Relaxed structures: Ru2CoPt4Cu

In Ru2CoPt4Cu, every Cu atom was replaced by Al, Ti or Ag. Each began in the structure of Ru2CoPt4Cu, and the atoms and the lattice relaxed within its symmetry.

Ru2CoPt4Cu (P4/mmm), spin-polarized, relaxed in r2SCAN:
{"group": "P4/mmm", "cell": {"a": 3.84, "c": 7.67}, "sites": [["Co", "1c", 0.5, 0.5, 0], ["Cu", "1d", 0.5, 0.5, 0.5], ["Pt", "4i", 0, 0.5, 0.2485], ["Ru", "1a", 0, 0, 0], ["Ru", "1b", 0, 0, 0.5]]}

Ru2CoPt4Cu (P4/mmm), spin-polarized, relaxed in HISS (doubtful):
{"group": "P4/mmm", "cell": {"a": 3.925, "c": 7.581}, "sites": [["Co", "1c", 0.5, 0.5, 0], ["Cu", "1d", 0.5, 0.5, 0.5], ["Pt", "4i", 0, 0.5, 0.25], ["Ru", "1a", 0, 0, 0], ["Ru", "1b", 0, 0, 0.5]]}

Ru2CoPt4Cu (P4/mmm), spin-polarized, relaxed in HSE06 (doubtful):
{"group": "P4/mmm", "cell": {"a": 3.908, "c": 7.583}, "sites": [["Co", "1c", 0.5, 0.5, 0], ["Cu", "1d", 0.5, 0.5, 0.5], ["Pt", "4i", 0, 0.5, 0.25], ["Ru", "1a", 0, 0, 0], ["Ru", "1b", 0, 0, 0.5]]}

Ru2CoPt4Al (P4/mmm), spin-polarized, not the ground state, relaxed in PBEsol:
{"group": "P4/mmm", "cell": {"a": 3.782, "c": 7.77}, "sites": [["Al", "1d", 0.5, 0.5, 0.5], ["Co", "1c", 0.5, 0.5, 0], ["Pt", "4i", 0, 0.5, 0.2449], ["Ru", "1a", 0, 0, 0], ["Ru", "1b", 0, 0, 0.5]]}

Ru2CoPt4Al (P4/mmm), spin-polarized, not the ground state, relaxed in HISS (doubtful):
{"group": "P4/mmm", "cell": {"a": 3.844, "c": 7.787}, "sites": [["Al", "1d", 0.5, 0.5, 0.5], ["Co", "1c", 0.5, 0.5, 0], ["Pt", "4i", 0, 0.5, 0.2509], ["Ru", "1a", 0, 0, 0], ["Ru", "1b", 0, 0, 0.5]]}

Ru2CoPt4Al (P4/mmm), spin-polarized, not the ground state, relaxed in HSE06 (doubtful):
{"group": "P4/mmm", "cell": {"a": 3.831, "c": 7.817}, "sites": [["Al", "1d", 0.5, 0.5, 0.5], ["Co", "1c", 0.5, 0.5, 0], ["Pt", "4i", 0, 0.5, 0.2502], ["Ru", "1a", 0, 0, 0], ["Ru", "1b", 0, 0, 0.5]]}

Ru2CoPt4Ti (P4/mmm), spin-polarized, not the ground state, relaxed in PBEsol:
{"group": "P4/mmm", "cell": {"a": 3.782, "c": 7.813}, "sites": [["Co", "1c", 0.5, 0.5, 0], ["Pt", "4i", 0, 0.5, 0.2465], ["Ru", "1a", 0, 0, 0], ["Ru", "1b", 0, 0, 0.5], ["Ti", "1d", 0.5, 0.5, 0.5]]}

Ru2CoPt4Ti (P4/mmm), spin-polarized, not the ground state, relaxed in HISS (doubtful):
{"group": "P4/mmm", "cell": {"a": 3.85, "c": 7.809}, "sites": [["Co", "1c", 0.5, 0.5, 0], ["Pt", "4i", 0, 0.5, 0.2524], ["Ru", "1a", 0, 0, 0], ["Ru", "1b", 0, 0, 0.5], ["Ti", "1d", 0.5, 0.5, 0.5]]}

Ru2CoPt4Ti (P4/mmm), spin-polarized, not the ground state, relaxed in HSE06 (doubtful):
{"group": "P4/mmm", "cell": {"a": 3.848, "c": 7.816}, "sites": [["Co", "1c", 0.5, 0.5, 0], ["Pt", "4i", 0, 0.5, 0.2514], ["Ru", "1a", 0, 0, 0], ["Ru", "1b", 0, 0, 0.5], ["Ti", "1d", 0.5, 0.5, 0.5]]}

Ru2CoPt4Ag (P4/mmm), spin-polarized, relaxed in PBEsol:
{"group": "P4/mmm", "cell": {"a": 3.838, "c": 7.753}, "sites": [["Ag", "1d", 0.5, 0.5, 0.5], ["Co", "1c", 0.5, 0.5, 0], ["Pt", "4i", 0, 0.5, 0.239], ["Ru", "1a", 0, 0, 0], ["Ru", "1b", 0, 0, 0.5]]}

Ru2CoPt4Ag (P4/mmm), spin-polarized, relaxed in HISS (doubtful):
{"group": "P4/mmm", "cell": {"a": 3.978, "c": 7.696}, "sites": [["Ag", "1d", 0.5, 0.5, 0.5], ["Co", "1c", 0.5, 0.5, 0], ["Pt", "4i", 0, 0.5, 0.2411], ["Ru", "1a", 0, 0, 0], ["Ru", "1b", 0, 0, 0.5]]}

Ru2CoPt4Ag (P4/mmm), spin-polarized, relaxed in HSE06 (doubtful):
{"group": "P4/mmm", "cell": {"a": 3.956, "c": 7.741}, "sites": [["Ag", "1d", 0.5, 0.5, 0.5], ["Co", "1c", 0.5, 0.5, 0], ["Pt", "4i", 0, 0.5, 0.2416], ["Ru", "1a", 0, 0, 0], ["Ru", "1b", 0, 0, 0.5]]}

Ru2CoPt4Al (P4/mmm), held on the lattice of Ru2CoPt4Cu, spin-polarized, relaxed in r2SCAN:
{"group": "P4/mmm", "cell": {"a": 3.84, "c": 7.67}, "sites": [["Al", "1d", 0.5, 0.5, 0.5], ["Co", "1c", 0.5, 0.5, 0], ["Pt", "4i", 0, 0.5, 0.2478], ["Ru", "1a", 0, 0, 0], ["Ru", "1b", 0, 0, 0.5]]}

Ru2CoPt4Al (P4/mmm), held on the lattice of Ru2CoPt4Cu, spin-polarized, relaxed in PBEsol:
{"group": "P4/mmm", "cell": {"a": 3.79, "c": 7.641}, "sites": [["Al", "1d", 0.5, 0.5, 0.5], ["Co", "1c", 0.5, 0.5, 0], ["Pt", "4i", 0, 0.5, 0.2453], ["Ru", "1a", 0, 0, 0], ["Ru", "1b", 0, 0, 0.5]]}

Ru2CoPt4Al (P4/mmm), held on the lattice of Ru2CoPt4Cu, spin-polarized, relaxed in HISS (doubtful):
{"group": "P4/mmm", "cell": {"a": 3.925, "c": 7.582}, "sites": [["Al", "1d", 0.5, 0.5, 0.5], ["Co", "1c", 0.5, 0.5, 0], ["Pt", "4i", 0, 0.5, 0.2509], ["Ru", "1a", 0, 0, 0], ["Ru", "1b", 0, 0, 0.5]]}

Ru2CoPt4Al (P4/mmm), held on the lattice of Ru2CoPt4Cu, spin-polarized, relaxed in HSE06 (doubtful):
{"group": "P4/mmm", "cell": {"a": 3.908, "c": 7.584}, "sites": [["Al", "1d", 0.5, 0.5, 0.5], ["Co", "1c", 0.5, 0.5, 0], ["Pt", "4i", 0, 0.5, 0.2505], ["Ru", "1a", 0, 0, 0], ["Ru", "1b", 0, 0, 0.5]]}
